Relaxed structures: Ti3Ir

In Ti3Ir, one Ti atom in 24 was replaced by Cu or Sb. All runs used one cell of 32 atoms, in which the atoms and the lattice relaxed.

Ti3Ir (Pm-3n), relaxed in HISS:
{"group": "Pm-3n", "cell": {"a": 4.973}, "sites": [["Ir", "2a", 0, 0, 0], ["Ti", "6c", 0, 0.5, 0.25]]}

Cu substituting for Ti in Ti3Ir (Pm-3n), 1 in 24, relaxed in r2SCAN:
{"group": "I-4m2", "cell": {"a": 9.923, "c": 10.037}, "sites": [["Cu", "2d", 0, 0.5, 0.75], ["Ir", "8i", 0, 0.2509, 0.3759], ["Ir", "8i", 0, 0.2509, 0.876], ["Ti", "2a", 0, 0, 0], ["Ti", "2b", 0, 0, 0.5], ["Ti", "2c", 0, 0.5, 0.25], ["Ti", "4e", 0, 0, 0.2494], ["Ti", "4f", 0, 0.5, 0.5043], ["Ti", "16j", 0.1248, 0.2527, 0.6257], ["Ti", "16j", 0.1255, 0.2536, 0.1241]]}

Cu substituting for Ti in Ti3Ir (Pm-3n), 1 in 24, relaxed in PBEsol:
{"group": "I-4m2", "cell": {"a": 9.843, "c": 9.964}, "sites": [["Cu", "2d", 0, 0.5, 0.75], ["Ir", "8i", 0, 0.2507, 0.3755], ["Ir", "8i", 0, 0.2513, 0.876], ["Ti", "2a", 0, 0, 0], ["Ti", "2b", 0, 0, 0.5], ["Ti", "2c", 0, 0.5, 0.25], ["Ti", "4e", 0, 0, 0.2495], ["Ti", "4f", 0, 0.5, 0.5039], ["Ti", "16j", 0.1247, 0.2523, 0.6255], ["Ti", "16j", 0.1256, 0.2524, 0.1243]]}

Cu substituting for Ti in Ti3Ir (Pm-3n), 1 in 24, relaxed in r2SCAN+SOC:
{"group": "I-4m2", "cell": {"a": 9.926, "c": 10.02}, "sites": [["Cu", "2d", 0, 0.5, 0.75], ["Ir", "8i", 0, 0.2508, 0.8759], ["Ir", "8i", 0, 0.2508, 0.3759], ["Ti", "2a", 0, 0, 0], ["Ti", "2b", 0, 0, 0.5], ["Ti", "2c", 0, 0.5, 0.25], ["Ti", "4e", 0, 0, 0.2494], ["Ti", "4f", 0, 0.5, 0.5042], ["Ti", "16j", 0.1249, 0.2528, 0.6258], ["Ti", "16j", 0.1255, 0.2537, 0.124]]}

Cu substituting for Ti in Ti3Ir (Pm-3n), 1 in 24, relaxed in HSE06:
{"group": "I-4m2", "cell": {"a": 9.865, "c": 10.095}, "sites": [["Cu", "2d", 0, 0.5, 0.75], ["Ir", "8i", 0, 0.2483, 0.8759], ["Ir", "8i", 0, 0.2508, 0.3762], ["Ti", "2a", 0, 0, 0], ["Ti", "2b", 0, 0, 0.5], ["Ti", "2c", 0, 0.5, 0.25], ["Ti", "4e", 0, 0, 0.2503], ["Ti", "4f", 0, 0.5, 0.5039], ["Ti", "16j", 0.1248, 0.2557, 0.6258], ["Ti", "16j", 0.1257, 0.2577, 0.1241]]}

Cu substituting for Ti in Ti3Ir (Pm-3n), 1 in 24, relaxed in HISS:
{"group": "I-4m2", "cell": {"a": 9.837, "c": 10.121}, "sites": [["Cu", "2d", 0, 0.5, 0.75], ["Ir", "8i", 0, 0.248, 0.8769], ["Ir", "8i", 0, 0.2503, 0.3753], ["Ti", "2a", 0, 0, 0], ["Ti", "2b", 0, 0, 0.5], ["Ti", "2c", 0, 0.5, 0.25], ["Ti", "4e", 0, 0, 0.2495], ["Ti", "4f", 0, 0.5, 0.5038], ["Ti", "16j", 0.1233, 0.2603, 0.6267], ["Ti", "16j", 0.1271, 0.2608, 0.1238]]}

Sb substituting for Ti in Ti3Ir (Pm-3n), 1 in 24, relaxed in r2SCAN:
{"group": "I-4m2", "cell": {"a": 9.939, "c": 10.174}, "sites": [["Ir", "8i", 0, 0.2445, 0.8777], ["Ir", "8i", 0, 0.2498, 0.3753], ["Sb", "2d", 0, 0.5, 0.75], ["Ti", "2a", 0, 0, 0], ["Ti", "2b", 0, 0, 0.5], ["Ti", "2c", 0, 0.5, 0.25], ["Ti", "4e", 0, 0, 0.2521], ["Ti", "4f", 0, 0.5, 0.0087], ["Ti", "16j", 0.1247, 0.2509, 0.1261], ["Ti", "16j", 0.1259, 0.2484, 0.6232]]}

Sb substituting for Ti in Ti3Ir (Pm-3n), 1 in 24, relaxed in PBEsol:
{"group": "I-4m2", "cell": {"a": 9.873, "c": 10.069}, "sites": [["Ir", "8i", 0, 0.2449, 0.8773], ["Ir", "8i", 0, 0.2498, 0.3753], ["Sb", "2d", 0, 0.5, 0.75], ["Ti", "2a", 0, 0, 0], ["Ti", "2b", 0, 0, 0.5], ["Ti", "2c", 0, 0.5, 0.25], ["Ti", "4e", 0, 0, 0.2525], ["Ti", "4f", 0, 0.5, 0.0092], ["Ti", "16j", 0.1247, 0.2503, 0.1263], ["Ti", "16j", 0.126, 0.2487, 0.623]]}

Sb substituting for Ti in Ti3Ir (Pm-3n), 1 in 24, relaxed in r2SCAN+SOC:
{"group": "I-4m2", "cell": {"a": 9.936, "c": 10.168}, "sites": [["Ir", "8i", 0, 0.2445, 0.8778], ["Ir", "8i", 0, 0.2498, 0.3752], ["Sb", "2d", 0, 0.5, 0.75], ["Ti", "2a", 0, 0, 0], ["Ti", "2b", 0, 0, 0.5], ["Ti", "2c", 0, 0.5, 0.25], ["Ti", "4e", 0, 0, 0.2521], ["Ti", "4f", 0, 0.5, 0.0086], ["Ti", "16j", 0.1248, 0.251, 0.126], ["Ti", "16j", 0.1258, 0.2486, 0.6231]]}

Sb substituting for Ti in Ti3Ir (Pm-3n), 1 in 24, relaxed in HSE06:
{"group": "I-4m2", "cell": {"a": 9.854, "c": 10.272}, "sites": [["Ir", "8i", 0, 0.2437, 0.8789], ["Ir", "8i", 0, 0.2494, 0.3742], ["Sb", "2d", 0, 0.5, 0.75], ["Ti", "2a", 0, 0, 0], ["Ti", "2b", 0, 0, 0.5], ["Ti", "2c", 0, 0.5, 0.25], ["Ti", "4e", 0, 0, 0.2513], ["Ti", "4f", 0, 0.5, 0.0063], ["Ti", "16j", 0.125, 0.2506, 0.6229], ["Ti", "16j", 0.1255, 0.2567, 0.1249]]}

Sb substituting for Ti in Ti3Ir (Pm-3n), 1 in 24, relaxed in HISS:
{"group": "I-4m2", "cell": {"a": 9.82, "c": 10.304}, "sites": [["Ir", "8i", 0, 0.2453, 0.88], ["Ir", "8i", 0, 0.2487, 0.3727], ["Sb", "2d", 0, 0.5, 0.75], ["Ti", "2a", 0, 0, 0], ["Ti", "2b", 0, 0, 0.5], ["Ti", "2c", 0, 0.5, 0.25], ["Ti", "4e", 0, 0, 0.2494], ["Ti", "4f", 0, 0.5, 0.0068], ["Ti", "16j", 0.1231, 0.2524, 0.6232], ["Ti", "16j", 0.1271, 0.2592, 0.1243]]}
